Relaxed structures: AgHfVO5

In AgHfVO5, every V atom was replaced by P or Nb. Each began in the structure of AgHfVO5, and the atoms and the lattice relaxed within its symmetry.

AgHfVO5 (C2/c), relaxed in r2SCAN (our DFT code) (doubtful: it relaxed to a cell whose proportions differ from the given one's by over 8%):
{"group": "C2/c", "cell": {"a": 7.376, "b": 8.884, "c": 7.684, "beta": 115.09}, "sites": [["Ag", "4e", 0, 0.3214, 0.75], ["Hf", "4a", 0, 0, 0], ["O", "4e", 0, 0.0714, 0.75], ["O", "8f", 0.075, 0.2201, 0.1142], ["O", "8f", 0.1947, 0.4461, 0.3967], ["V", "4e", 0, 0.334, 0.25]]}

AgHfVO5 (C2/c), relaxed in HISS (our DFT code):
{"group": "C2/c", "cell": {"a": 7.48, "b": 8.874, "c": 7.708, "beta": 116.02}, "sites": [["Ag", "4e", 0, 0.3181, 0.75], ["Hf", "4a", 0, 0, 0], ["O", "4e", 0, 0.0677, 0.75], ["O", "8f", 0.0606, 0.223, 0.1084], ["O", "8f", 0.1948, 0.4479, 0.3855], ["V", "4e", 0, 0.3357, 0.25]]}

AgHfVO5 (C2/c), relaxed in HSE06 (VASP):
{"group": "C2/c", "cell": {"a": 7.566, "b": 8.844, "c": 7.732, "beta": 116.3}, "sites": [["Ag", "4e", 0, 0.3166, 0.75], ["Hf", "4a", 0, 0, 0], ["O", "4e", 0, 0.065, 0.75], ["O", "8f", 0.0541, 0.2242, 0.1039], ["O", "8f", 0.1976, 0.4513, 0.3826], ["V", "4e", 0, 0.3385, 0.25]]}

AgHfPO5 (C2/c), relaxed in HISS (our DFT code):
{"group": "C2/c", "cell": {"a": 7.154, "b": 8.688, "c": 7.611, "beta": 117.26}, "sites": [["Ag", "4e", 0, 0.3251, 0.75], ["Hf", "4a", 0, 0, 0], ["O", "4e", 0, 0.0728, 0.75], ["O", "8f", 0.0669, 0.2238, 0.1247], ["O", "8f", 0.181, 0.4318, 0.3816], ["P", "4e", 0, 0.3254, 0.25]]}

AgHfPO5 (C2/c), relaxed in HSE06 (VASP):
{"group": "C2/c", "cell": {"a": 7.181, "b": 8.668, "c": 7.625, "beta": 117.44}, "sites": [["Ag", "4e", 0, 0.3239, 0.75], ["Hf", "4a", 0, 0, 0], ["O", "4e", 0, 0.0708, 0.75], ["O", "8f", 0.0641, 0.224, 0.1226], ["O", "8f", 0.1823, 0.4331, 0.3803], ["P", "4e", 0, 0.326, 0.25]]}

AgHfNbO5 (C2/c), unstable to distortion according to a learned potential, relaxed in HISS (our DFT code):
{"group": "C2/c", "cell": {"a": 7.888, "b": 9.052, "c": 7.863, "beta": 116.69}, "sites": [["Ag", "4e", 0, 0.3052, 0.75], ["Hf", "4a", 0, 0, 0], ["Nb", "4e", 0, 0.3457, 0.25], ["O", "4e", 0, 0.0554, 0.75], ["O", "8f", 0.033, 0.2253, 0.0808], ["O", "8f", 0.2042, 0.4678, 0.3737]]}

AgHfNbO5 (C2/c), unstable to distortion according to a learned potential, relaxed in HSE06 (VASP):
{"group": "C2/c", "cell": {"a": 7.926, "b": 9.024, "c": 7.867, "beta": 116.84}, "sites": [["Ag", "4e", 0, 0.3048, 0.75], ["Hf", "4a", 0, 0, 0], ["Nb", "4e", 0, 0.347, 0.25], ["O", "4e", 0, 0.0535, 0.75], ["O", "8f", 0.0306, 0.2254, 0.0793], ["O", "8f", 0.2059, 0.4691, 0.3728]]}

AgHfNbO5 (C2/c), held on the lattice of AgHfVO5, relaxed in PBEsol (our DFT code):
{"group": "C2/c", "cell": {"a": 7.764, "b": 8.612, "c": 7.807, "beta": 117.03}, "sites": [["Ag", "4e", 0, 0.3089, 0.75], ["Hf", "4a", 0, 0, 0], ["Nb", "4e", 0, 0.3506, 0.25], ["O", "4e", 0, 0.0562, 0.75], ["O", "8f", 0.049, 0.232, 0.0826], ["O", "8f", 0.2066, 0.476, 0.393]]}

AgHfNbO5 (C2/c), held on the lattice of AgHfVO5, relaxed in r2SCAN (our DFT code) (doubtful: it relaxed to a cell whose proportions differ from the given one's by over 8%):
{"group": "C2/c", "cell": {"a": 7.376, "b": 8.883, "c": 7.684, "beta": 115.11}, "sites": [["Ag", "4e", 0, 0.3237, 0.75], ["Hf", "4a", 0, 0, 0], ["Nb", "4e", 0, 0.3299, 0.25], ["O", "4e", 0, 0.072, 0.75], ["O", "8f", 0.1025, 0.212, 0.1174], ["O", "8f", 0.2015, 0.4457, 0.4254]]}

AgHfNbO5 (C2/c), held on the lattice of AgHfVO5, relaxed in HISS (our DFT code):
{"group": "C2/c", "cell": {"a": 7.481, "b": 8.874, "c": 7.708, "beta": 116.03}, "sites": [["Ag", "4e", 0, 0.3168, 0.75], ["Hf", "4a", 0, 0, 0], ["Nb", "4e", 0, 0.3329, 0.25], ["O", "4e", 0, 0.0662, 0.75], ["O", "8f", 0.0854, 0.2166, 0.1075], ["O", "8f", 0.2016, 0.4517, 0.4124]]}

AgHfNbO5 (C2/c), held on the lattice of AgHfVO5, relaxed in HSE06 (VASP):
{"group": "C2/c", "cell": {"a": 7.569, "b": 8.844, "c": 7.732, "beta": 116.33}, "sites": [["Ag", "4e", 0, 0.3144, 0.75], ["Hf", "4a", 0, 0, 0], ["Nb", "4e", 0, 0.3367, 0.25], ["O", "4e", 0, 0.0619, 0.75], ["O", "8f", 0.0748, 0.2199, 0.0998], ["O", "8f", 0.2038, 0.4571, 0.4064]]}
